Relaxed structures: Ta3Ge2Si4

One point defect at a time was put into Ta3Ge2Si4: Ge-on-Si antisite (next to 2 Ge, 7 Si and 5 Ta); Si vacancy (next to 5 Si and 5 Ta); Ge-on-Ta antisite (10-fold site). The perfect cell has 27 atoms. Its lattice was held, and the atoms relaxed.

A neutral Ge-on-Si antisite (next to 2 Ge, 7 Si and 5 Ta) in Ta3Ge2Si4 (C2), 27-atom cell, relaxed in PBE (VASP):
27
Lattice="-2.427 -6.6641 4.2208 -2.427 -6.6641 -4.2208 4.8848 -6.665 0" pbc="T T T"
Ta 0.015 -9.997 -4.212
Ge 1.277 -12.228 -3.53
Ge -1.246 -7.765 -3.53
Ta 1.241 -14.465 -2.091
Ta -1.209 -12.192 -2.091
Ta 1.239 -7.801 -2.091
Ta -1.21 -5.528 -2.091
Si 0.015 -9.997 -1.372
Si 0.035 -16.671 -1.329
Si -0.005 -3.322 -1.329
Si -1.142 -14.477 -0.707
Si -3.697 -12.191 -0.696
Si 1.183 -12.188 -0.699
Si -1.152 -7.805 -0.699
Si 3.728 -7.803 -0.696
Si 1.173 -5.516 -0.707
Ta -2.434 -10.001 -0.03
Ta 2.465 -9.992 -0.03
Ge 1.206 -14.434 0.683
Ge -1.181 -12.255 0.673
Ge 1.212 -7.738 0.673
Ge -1.175 -5.559 0.683
Si 0.031 -16.661 1.351
Ge 0.015 -9.997 1.366
Si 0 -3.332 1.351
Ta 1.244 -12.219 2.133
Ta -1.214 -7.774 2.133

A neutral Si vacancy (next to 5 Si and 5 Ta) in Ta3Ge2Si4 (C2), 27-atom cell, relaxed in PBE (VASP):
{"group": "C2", "cell": {"a": 14.185, "b": 8.442, "c": 8.263, "beta": 123.75}, "sites": [["Ge", "4c", 0.0289, 0.0882, 0.2283], ["Ge", "4c", 0.1368, 0.5793, 0.1144], ["Ge", "4c", 0.1907, 0.5776, 0.5522], ["Si", "2b", 0, 0.6482, 0.5], ["Si", "4c", 0.0293, 0.413, 0.2435], ["Si", "4c", 0.1332, 0.9203, 0.0982], ["Si", "4c", 0.161, 0.1678, 0.8206], ["Si", "4c", 0.1675, 0.8391, 0.8349], ["Si", "4c", 0.1989, 0.9176, 0.5694], ["Ta", "2b", 0, 0.9839, 0.5], ["Ta", "4c", 0.0297, 0.7562, 0.2299], ["Ta", "4c", 0.1376, 0.2523, 0.1056], ["Ta", "4c", 0.1711, 0.4987, 0.8417], ["Ta", "4c", 0.2002, 0.2533, 0.5617]]}

A neutral Ge-on-Ta antisite (10-fold site) in Ta3Ge2Si4 (C2), 27-atom cell, relaxed in PBE (VASP):
27
Lattice="-2.427 -6.6641 4.2208 -2.427 -6.6641 -4.2208 4.8848 -6.665 0" pbc="T T T"
Ta 0.001 -10.027 -4.165
Ge 1.407 -12.242 -3.616
Ge -1.256 -7.775 -3.525
Si -2.446 -9.956 -2.773
Ge -0.943 -12.094 -2.239
Ta 1.181 -14.449 -2.109
Ta 1.221 -7.783 -2.093
Ta -1.208 -5.531 -2.076
Si 0.006 -16.667 -1.329
Si 0.021 -9.929 -1.299
Si -0.006 -3.331 -1.325
Si -1.234 -14.513 -0.758
Si 1.185 -5.495 -0.825
Si -3.701 -12.197 -0.705
Si 1.282 -12.228 -0.653
Si -1.206 -7.788 -0.697
Si 3.697 -7.817 -0.695
Ta -2.449 -9.98 -0.012
Ta 2.451 -10.013 0.001
Ge 1.18 -14.449 0.688
Ge -1.184 -12.217 0.664
Ge 1.176 -7.779 0.719
Ge -1.171 -5.591 0.704
Si 0.007 -16.663 1.371
Si -0.01 -10.013 1.393
Ta 1.218 -12.208 2.107
Ta -1.229 -7.832 2.145
